Crystal record: Ge2Sn2STe3 (P4mm)

Ge2Sn2STe3 was derived from Pb2Sn2STe3 (P4mm; itself made from Pb4SSe3 by substitution) by replacing Pb by Ge.

r2SCAN: meta-GGA DFT (VASP), gave the structure
HSE06: hybrid DFT (VASP), at the r2SCAN geometry
PBEsol: plane-wave DFT (VASP), relaxed for itself

Computing times, on virtual CPUs of a shared AMD EPYC server
Method | k-points | One run
r2SCAN (VASP) | 9×9×3 | 4.5 min on 1 CPU
PBEsol (VASP) | 9×9×3 | 2.3 min on 1 CPU
v2-sregTM (VASP) | 9×9×3 | 3.6 min on 1 CPU
LAK (VASP) | 9×9×3 | 4 min on 1 CPU
HSE06 (VASP) | 5×5×2 | 11 min on 16 CPUs
One run is the wall time to compute the 8-atom cell from scratch, at fixed geometry with those k-points, plus any analysis of its bands, orbitals and charges, which differs between methods.

A machine-learned potential finds that this structure, once disturbed, distorts and gains at least 17 meV per atom. Spin-orbit coupling is left out of the properties listed below, though the crystal holds Te. The formation energy's elemental references include the S8 molecule. Optical values are for the mean permittivity over polarisations, from direct transitions, broadened by 0.1 eV or more, and lack excitons, local fields and phonons. They have a k-mesh of their own (14×14×6), which can leave them a few per cent off. For HSE06 they come from the transitions of r2SCAN, all moved by the difference between the direct gaps, which can jump by a few tenths of an eV where that gap changes its k-point or its bands. The onset of absorption is not the band gap. In tests on known crystals, it was typically 23% too low in PBEsol and 8% too low in r2SCAN, but 9% too high with the hybrid HSE06.

data_Ge2Sn2STe3
_symmetry_space_group_name_H-M 'P4mm'
_symmetry_Int_Tables_number 99
_cell_length_a 4.285
_cell_length_b 4.285
_cell_length_c 12.343
_cell_angle_alpha 90
_cell_angle_beta 90
_cell_angle_gamma 90
loop_
_atom_site_label
_atom_site_fract_x
_atom_site_fract_y
_atom_site_fract_z
S1 0 0 0.487
Sn1 0 0 0.274
Sn2 0.5 0.5 0.5064
Te1 0.5 0.5 0.2302
Te2 0 0 0.9869
Te3 0.5 0.5 0.7457
Ge1 0.5 0.5 0.0053
Ge2 0 0 0.7646

Property | r2SCAN | HSE06 | PBEsol
Band gap (eV) | 0.28 | 0.44 | n/a
Formation energy (eV/atom) | −0.140 | n/a | −0.194
Volume per atom (Å³) | 28.33 | n/a | 26.99
Onset of strong absorption (10 per μm), in eV | 0.82 | 0.98 | n/a
Reflectance at 589 nm (%) | 64.4 | 66.5 | n/a
Refractive index at 589 nm | 3.80 | 4.53 | n/a

LAK in the program VASP disagrees on the volume per atom, giving 31.02 Å³.

At 0 K, the machine-learned potential PET-OMat-S finds it unstable, with imaginary vibration at the zone centre (down to 89i cm⁻¹).